Relaxed structures: RbY2TlS4

In RbY2TlS4, every Tl atom was replaced by Ag, In or Cs. Each began in the structure of RbY2TlS4, and the atoms and the lattice relaxed within its symmetry.

RbY2TlS4 (P-6m2), relaxed in PBEsol+SOC (our DFT code):
{"group": "P-6m2", "cell": {"a": 3.984, "c": 14.924}, "sites": [["Rb", "1a", 0, 0, 0], ["S", "2g", 0, 0, 0.3532], ["S", "2h", "1/3", "2/3", 0.1553], ["Tl", "1d", "1/3", "2/3", 0.5], ["Y", "2i", "2/3", "1/3", 0.2545]]}

RbY2TlS4 (P-6m2), relaxed in BEEF-vdW (VASP):
{"group": "P-6m2", "cell": {"a": 4.067, "c": 15.349}, "sites": [["Rb", "1a", 0, 0, 0], ["S", "2g", 0, 0, 0.3489], ["S", "2h", "1/3", "2/3", 0.156], ["Tl", "1d", "1/3", "2/3", 0.5], ["Y", "2i", "2/3", "1/3", 0.2529]]}

RbY2TlS4 (P-6m2), relaxed in rSCAN (GPAW):
{"group": "P-6m2", "cell": {"a": 4.029, "c": 15.138}, "sites": [["Rb", "1a", 0, 0, 0], ["S", "2g", 0, 0, 0.3509], ["S", "2h", "1/3", "2/3", 0.1554], ["Tl", "1d", "1/3", "2/3", 0.5], ["Y", "2i", "2/3", "1/3", 0.2534]]}

RbY2TlS4 (P-6m2), relaxed in LDA (CP2K):
{"group": "P-6m2", "cell": {"a": 3.937, "c": 14.769}, "sites": [["Rb", "1a", 0, 0, 0], ["S", "2g", 0, 0, 0.3527], ["S", "2h", "1/3", "2/3", 0.1542], ["Tl", "1d", "1/3", "2/3", 0.5], ["Y", "2i", "2/3", "1/3", 0.2536]]}

RbY2AgS4 (P-6m2), unstable to distortion according to a learned potential, relaxed in PBEsol (VASP):
{"group": "P-6m2", "cell": {"a": 3.96, "c": 13.854}, "sites": [["Ag", "1d", "1/3", "2/3", 0.5], ["Rb", "1a", 0, 0, 0], ["S", "2g", 0, 0, 0.3812], ["S", "2h", "1/3", "2/3", 0.1677], ["Y", "2i", "2/3", "1/3", 0.2754]]}

RbY2AgS4 (P-6m2), unstable to distortion according to a learned potential, relaxed in r2SCAN (our DFT code):
{"group": "P-6m2", "cell": {"a": 4.006, "c": 14.138}, "sites": [["Ag", "1d", "1/3", "2/3", 0.5], ["Rb", "1a", 0, 0, 0], ["S", "2g", 0, 0, 0.378], ["S", "2h", "1/3", "2/3", 0.1672], ["Y", "2i", "2/3", "1/3", 0.2733]]}

RbY2AgS4 (P-6m2), unstable to distortion according to a learned potential, relaxed in PBEsol+SOC (our DFT code):
{"group": "P-6m2", "cell": {"a": 3.96, "c": 13.849}, "sites": [["Ag", "1d", "1/3", "2/3", 0.5], ["Rb", "1a", 0, 0, 0], ["S", "2g", 0, 0, 0.3812], ["S", "2h", "1/3", "2/3", 0.1676], ["Y", "2i", "2/3", "1/3", 0.2753]]}

RbY2AgS4 (P-6m2), unstable to distortion according to a learned potential, relaxed in BEEF-vdW (VASP):
{"group": "P-6m2", "cell": {"a": 4.037, "c": 14.308}, "sites": [["Ag", "1d", "1/3", "2/3", 0.5], ["Rb", "1a", 0, 0, 0], ["S", "2g", 0, 0, 0.3754], ["S", "2h", "1/3", "2/3", 0.1676], ["Y", "2i", "2/3", "1/3", 0.2724]]}

RbY2AgS4 (P-6m2), unstable to distortion according to a learned potential, relaxed in rSCAN (GPAW):
{"group": "P-6m2", "cell": {"a": 3.999, "c": 14.11}, "sites": [["Ag", "1d", "1/3", "2/3", 0.5], ["Rb", "1a", 0, 0, 0], ["S", "2g", 0, 0, 0.3777], ["S", "2h", "1/3", "2/3", 0.1671], ["Y", "2i", "2/3", "1/3", 0.2731]]}

RbY2AgS4 (P-6m2), unstable to distortion according to a learned potential, relaxed in LDA (CP2K):
{"group": "P-6m2", "cell": {"a": 3.919, "c": 13.672}, "sites": [["Ag", "1d", "1/3", "2/3", 0.5], ["Rb", "1a", 0, 0, 0], ["S", "2g", 0, 0, 0.3809], ["S", "2h", "1/3", "2/3", 0.1668], ["Y", "2i", "2/3", "1/3", 0.2747]]}

RbY2InS4 (P-6m2), relaxed in PBEsol (VASP):
{"group": "P-6m2", "cell": {"a": 3.963, "c": 14.952}, "sites": [["In", "1d", "1/3", "2/3", 0.5], ["Rb", "1a", 0, 0, 0], ["S", "2g", 0, 0, 0.3547], ["S", "2h", "1/3", "2/3", 0.1553], ["Y", "2i", "2/3", "1/3", 0.2548]]}

RbY2InS4 (P-6m2), relaxed in PBEsol+SOC (our DFT code):
{"group": "P-6m2", "cell": {"a": 3.964, "c": 14.944}, "sites": [["In", "1d", "1/3", "2/3", 0.5], ["Rb", "1a", 0, 0, 0], ["S", "2g", 0, 0, 0.3547], ["S", "2h", "1/3", "2/3", 0.1552], ["Y", "2i", "2/3", "1/3", 0.2547]]}

RbY2InS4 (P-6m2), relaxed in BEEF-vdW (VASP):
{"group": "P-6m2", "cell": {"a": 4.052, "c": 15.337}, "sites": [["In", "1d", "1/3", "2/3", 0.5], ["Rb", "1a", 0, 0, 0], ["S", "2g", 0, 0, 0.3504], ["S", "2h", "1/3", "2/3", 0.1563], ["Y", "2i", "2/3", "1/3", 0.2535]]}

RbY2InS4 (P-6m2), relaxed in rSCAN (GPAW):
{"group": "P-6m2", "cell": {"a": 4.012, "c": 15.127}, "sites": [["In", "1d", "1/3", "2/3", 0.5], ["Rb", "1a", 0, 0, 0], ["S", "2g", 0, 0, 0.3526], ["S", "2h", "1/3", "2/3", 0.1557], ["Y", "2i", "2/3", "1/3", 0.2541]]}

RbY2InS4 (P-6m2), relaxed in LDA (CP2K):
{"group": "P-6m2", "cell": {"a": 3.916, "c": 14.76}, "sites": [["In", "1d", "1/3", "2/3", 0.5], ["Rb", "1a", 0, 0, 0], ["S", "2g", 0, 0, 0.355], ["S", "2h", "1/3", "2/3", 0.1546], ["Y", "2i", "2/3", "1/3", 0.2545]]}

RbY2CsS4 (P-6m2), relaxed in PBEsol (VASP):
{"group": "P-6m2", "cell": {"a": 4.025, "c": 15.475}, "sites": [["Cs", "1d", "1/3", "2/3", 0.5], ["Rb", "1a", 0, 0, 0], ["S", "2g", 0, 0, 0.3384], ["S", "2h", "1/3", "2/3", 0.1495], ["Y", "2i", "2/3", "1/3", 0.2439]]}

RbY2CsS4 (P-6m2), relaxed in r2SCAN (our DFT code):
{"group": "P-6m2", "cell": {"a": 4.074, "c": 15.709}, "sites": [["Cs", "1d", "1/3", "2/3", 0.5], ["Rb", "1a", 0, 0, 0], ["S", "2g", 0, 0, 0.337], ["S", "2h", "1/3", "2/3", 0.1498], ["Y", "2i", "2/3", "1/3", 0.2434]]}

RbY2CsS4 (P-6m2), relaxed in PBEsol+SOC (our DFT code):
{"group": "P-6m2", "cell": {"a": 4.024, "c": 15.466}, "sites": [["Cs", "1d", "1/3", "2/3", 0.5], ["Rb", "1a", 0, 0, 0], ["S", "2g", 0, 0, 0.3385], ["S", "2h", "1/3", "2/3", 0.1494], ["Y", "2i", "2/3", "1/3", 0.244]]}

RbY2CsS4 (P-6m2), relaxed in BEEF-vdW (VASP):
{"group": "P-6m2", "cell": {"a": 4.102, "c": 15.833}, "sites": [["Cs", "1d", "1/3", "2/3", 0.5], ["Rb", "1a", 0, 0, 0], ["S", "2g", 0, 0, 0.3367], ["S", "2h", "1/3", "2/3", 0.151], ["Y", "2i", "2/3", "1/3", 0.2439]]}

RbY2CsS4 (P-6m2), relaxed in LDA (CP2K):
{"group": "P-6m2", "cell": {"a": 3.98, "c": 15.25}, "sites": [["Cs", "1d", "1/3", "2/3", 0.5], ["Rb", "1a", 0, 0, 0], ["S", "2g", 0, 0, 0.3387], ["S", "2h", "1/3", "2/3", 0.1488], ["Y", "2i", "2/3", "1/3", 0.2437]]}
